Relaxed structures: SnGeSe2

In SnGeSe2, a fraction x of the Sn atoms was replaced by Pb. Every composition used one cell of 8 atoms with 2 of these sites, and the atoms and the lattice relaxed.

PbGeSe2 (Pmn21), relaxed in rVV10:
{"group": "Pmn2_1", "cell": {"a": 4.195, "b": 12.03, "c": 4.416}, "sites": [["Ge", "2a", 0, 0.6164, 0.298], ["Pb", "2a", 0, 0.1257, 0.2654], ["Se", "2a", 0, 0.3875, 0.1903], ["Se", "2a", 0, 0.8661, 0.2463]]}
